Relaxed structures: Ti7C2N5

Hydrostatic pressure was applied to Ti7C2N5. The atoms and the lattice relaxed at each pressure.

Ti7C2N5 (C2/m), relaxed in LDA (SIESTA):
{"group": "C2/m", "cell": {"a": 9.87, "b": 2.976, "c": 8.933, "beta": 95.79}, "sites": [["C", "4i", 0.1437, 0.5, 0.5725], ["N", "2b", 0, 0.5, 0], ["N", "4i", 0.0693, 0, 0.2831], ["N", "4i", 0.2151, 0, 0.8589], ["Ti", "2c", 0, 0, 0.5], ["Ti", "4i", 0.0738, 0.5, 0.7852], ["Ti", "4i", 0.1421, 0, 0.0714], ["Ti", "4i", 0.2137, 0.5, 0.3573]]}

Ti7C2N5 (C2/m), at 4 GPa, relaxed in r2SCAN (VASP):
{"group": "C2/m", "cell": {"a": 9.955, "b": 3.003, "c": 9.012, "beta": 95.8}, "sites": [["C", "4i", 0.1438, 0.5, 0.5726], ["N", "2b", 0, 0.5, 0], ["N", "4i", 0.0691, 0, 0.2825], ["N", "4i", 0.2152, 0, 0.8592], ["Ti", "2c", 0, 0, 0.5], ["Ti", "4i", 0.0743, 0.5, 0.7845], ["Ti", "4i", 0.1419, 0, 0.0715], ["Ti", "4i", 0.214, 0.5, 0.3582]]}

Ti7C2N5 (C2/m), at 4 GPa, relaxed in PBEsol (VASP):
{"group": "C2/m", "cell": {"a": 9.874, "b": 2.979, "c": 8.941, "beta": 95.8}, "sites": [["C", "4i", 0.1438, 0.5, 0.5725], ["N", "2b", 0, 0.5, 0], ["N", "4i", 0.0692, 0, 0.283], ["N", "4i", 0.2151, 0, 0.8589], ["Ti", "2c", 0, 0, 0.5], ["Ti", "4i", 0.074, 0.5, 0.7851], ["Ti", "4i", 0.142, 0, 0.0715], ["Ti", "4i", 0.2136, 0.5, 0.3573]]}

Ti7C2N5 (C2/m), at 4 GPa, relaxed in LDA (SIESTA):
{"group": "C2/m", "cell": {"a": 9.828, "b": 2.964, "c": 8.895, "beta": 95.79}, "sites": [["C", "4i", 0.1437, 0.5, 0.5725], ["N", "2b", 0, 0.5, 0], ["N", "4i", 0.0693, 0, 0.2832], ["N", "4i", 0.2151, 0, 0.8589], ["Ti", "2c", 0, 0, 0.5], ["Ti", "4i", 0.0738, 0.5, 0.7853], ["Ti", "4i", 0.1421, 0, 0.0713], ["Ti", "4i", 0.2137, 0.5, 0.3572]]}

Ti7C2N5 (C2/m), at 8 GPa, relaxed in r2SCAN (VASP):
{"group": "C2/m", "cell": {"a": 9.912, "b": 2.99, "c": 8.973, "beta": 95.8}, "sites": [["C", "4i", 0.1438, 0.5, 0.5726], ["N", "2b", 0, 0.5, 0], ["N", "4i", 0.0691, 0, 0.2826], ["N", "4i", 0.2152, 0, 0.8592], ["Ti", "2c", 0, 0, 0.5], ["Ti", "4i", 0.0743, 0.5, 0.7846], ["Ti", "4i", 0.1419, 0, 0.0715], ["Ti", "4i", 0.2139, 0.5, 0.358]]}

Ti7C2N5 (C2/m), at 8 GPa, relaxed in PBEsol (VASP):
{"group": "C2/m", "cell": {"a": 9.832, "b": 2.966, "c": 8.903, "beta": 95.8}, "sites": [["C", "4i", 0.1438, 0.5, 0.5725], ["N", "2b", 0, 0.5, 0], ["N", "4i", 0.0693, 0, 0.2831], ["N", "4i", 0.2151, 0, 0.8589], ["Ti", "2c", 0, 0, 0.5], ["Ti", "4i", 0.0739, 0.5, 0.7852], ["Ti", "4i", 0.142, 0, 0.0714], ["Ti", "4i", 0.2135, 0.5, 0.3572]]}

Ti7C2N5 (C2/m), at 8 GPa, relaxed in LDA (SIESTA):
{"group": "C2/m", "cell": {"a": 9.788, "b": 2.952, "c": 8.859, "beta": 95.78}, "sites": [["C", "4i", 0.1437, 0.5, 0.5724], ["N", "2b", 0, 0.5, 0], ["N", "4i", 0.0693, 0, 0.2832], ["N", "4i", 0.2151, 0, 0.8588], ["Ti", "2c", 0, 0, 0.5], ["Ti", "4i", 0.0737, 0.5, 0.7853], ["Ti", "4i", 0.1421, 0, 0.0713], ["Ti", "4i", 0.2136, 0.5, 0.3571]]}

Ti7C2N5 (C2/m), at 12 GPa, relaxed in r2SCAN (VASP):
{"group": "C2/m", "cell": {"a": 9.871, "b": 2.978, "c": 8.936, "beta": 95.8}, "sites": [["C", "4i", 0.1438, 0.5, 0.5726], ["N", "2b", 0, 0.5, 0], ["N", "4i", 0.0692, 0, 0.2826], ["N", "4i", 0.2152, 0, 0.8591], ["Ti", "2c", 0, 0, 0.5], ["Ti", "4i", 0.0742, 0.5, 0.7847], ["Ti", "4i", 0.1419, 0, 0.0714], ["Ti", "4i", 0.2139, 0.5, 0.3579]]}

Ti7C2N5 (C2/m), at 12 GPa, relaxed in PBEsol (VASP):
{"group": "C2/m", "cell": {"a": 9.792, "b": 2.954, "c": 8.867, "beta": 95.8}, "sites": [["C", "4i", 0.1438, 0.5, 0.5725], ["N", "2b", 0, 0.5, 0], ["N", "4i", 0.0693, 0, 0.2832], ["N", "4i", 0.2151, 0, 0.8589], ["Ti", "2c", 0, 0, 0.5], ["Ti", "4i", 0.0738, 0.5, 0.7853], ["Ti", "4i", 0.1421, 0, 0.0714], ["Ti", "4i", 0.2135, 0.5, 0.3571]]}

Ti7C2N5 (C2/m), at 12 GPa, relaxed in LDA (SIESTA):
{"group": "C2/m", "cell": {"a": 9.75, "b": 2.941, "c": 8.825, "beta": 95.78}, "sites": [["C", "4i", 0.1437, 0.5, 0.5724], ["N", "2b", 0, 0.5, 0], ["N", "4i", 0.0693, 0, 0.2833], ["N", "4i", 0.2151, 0, 0.8588], ["Ti", "2c", 0, 0, 0.5], ["Ti", "4i", 0.0737, 0.5, 0.7854], ["Ti", "4i", 0.1421, 0, 0.0713], ["Ti", "4i", 0.2135, 0.5, 0.357]]}
